Magnetic moments of Cr3Pd3C (I-42d)

The starting structure is that of Mo3Ni3C (Fd-3m), with Mo replaced by Cr, and Ni replaced by Pd.

Method
VASP relaxed the atoms and the lattice in PBE, with PBE PAW potentials (C, Cr_pv, Pd), a 520 eV cutoff, Gaussian smearing of 0.1 eV and 4×4×4 k-points along the computed cell's own vectors. The spins are collinear and spin–orbit coupling is left out, so no moment has an orbital part. An atom's moment is the part within a sphere round it, so the atoms' moments needn't add up to the cell's. In a test, such moments on V to Ni lay typically 0.2 to 0.4 μB from measured ordered moments. In a test, a search of spin orders like the one below ended with antiparallel spins for three in four known antiferromagnets, and with parallel ones for seven in eight ferromagnets.

Computing times, on virtual CPUs of a shared server
Method | k-points | Work | Runs | Total CPU time
PBE (VASP) | 4×4×4 | 1 cell of 28 atoms, relaxed | 22 | 30 h
A total includes any relaxation, mostly from another method's geometry, and further runs for band edges, spin states, other properties or references, whose cells and meshes can differ.

A machine-learned potential finds that the relaxed structure, once disturbed, distorts and gains about 90 meV per atom or more. The PBE formation energy is against the pure elements, each relaxed by the same method, and has no fitted corrections. In a test on known compounds, such values lay typically 0.05 eV per atom from measured enthalpies, and over 0.18 in one case of ten.

Structure
The crystal is tetragonal (I-42d). Its 28-atom cell in fractional coordinates:
a, b, c = 8.043, 8.043, 8.031 Å; α, β, γ = 60.05°, 60.05°, 59.91°
C 0.125 0.625 0.1639
C 0.1639 0.0861 0.625
C 0.625 0.125 0.0861
C 0.0861 0.1639 0.125
Cr 0.0711 0.4275 0.1298
Cr 0.4346 0.4346 0.0654
Cr 0.8785 0.1202 0.8225
Cr 0.1298 0.3715 0.4275
Cr 0.1202 0.8785 0.1789
Cr 0.1846 0.1846 0.8154
Cr 0.3715 0.1298 0.0711
Cr 0.8154 0.8154 0.1846
Cr 0.0654 0.0654 0.4346
Cr 0.4275 0.0711 0.3715
Cr 0.1789 0.8225 0.8785
Cr 0.8225 0.1789 0.1202
Pd 0.4313 0.7643 0.3276
Pd 0.625 0.125 0.7324
Pd 0.7731 0.9224 0.4857
Pd 0.8187 0.4857 0.7731
Pd 0.125 0.625 0.5176
Pd 0.3276 0.4769 0.7643
Pd 0.9224 0.7731 0.8187
Pd 0.4769 0.3276 0.4313
Pd 0.5176 0.7324 0.625
Pd 0.4857 0.8187 0.9224
Pd 0.7643 0.4313 0.4769
Pd 0.7324 0.5176 0.125

Spin moments in μB, in the same order of atoms:
PBE: 0.00 0.00 0.00 0.00 1.38 2.51 1.38 −1.38 1.38 2.51 −1.38 −2.51 −2.51 1.38 −1.38 −1.38 0.00 0.00 0.00 0.00 0.00 0.00 0.00 0.00 0.00 0.00 0.00 0.00

Results
Property | Method and value
Net spin moment of the 28-atom cell | PBE gives 0.00 μB
Formation energy | PBE gives 0.145 eV/atom
Volume | PBE gives 13.12 Å³ per atom

In PBE the state given has antiparallel spins that cancel, and no gap or one of under 0.1 eV. Its spins started with sizes of 3 μB on Cr. The crystal was first relaxed from a start with parallel spins, and two other patterns of signs were then tried at that geometry. The lower lay 107 meV per atom of Cr below the first state, so it was relaxed in its turn and is the one given. The first had parallel spins, with a net moment of 31.05 μB for this cell. An order that wasn't tried may lie lower. The relaxation kept the symmetry of the atoms and their starting spins. Any distortions of under 0.02 Å were then averaged out. The crystal started in the space group Fd-3m and ended in I-42d. That change may belong to this one state at 0 K, and need not be seen in a sample.

As the formation energy is positive, the crystal is unstable against its elements in this method.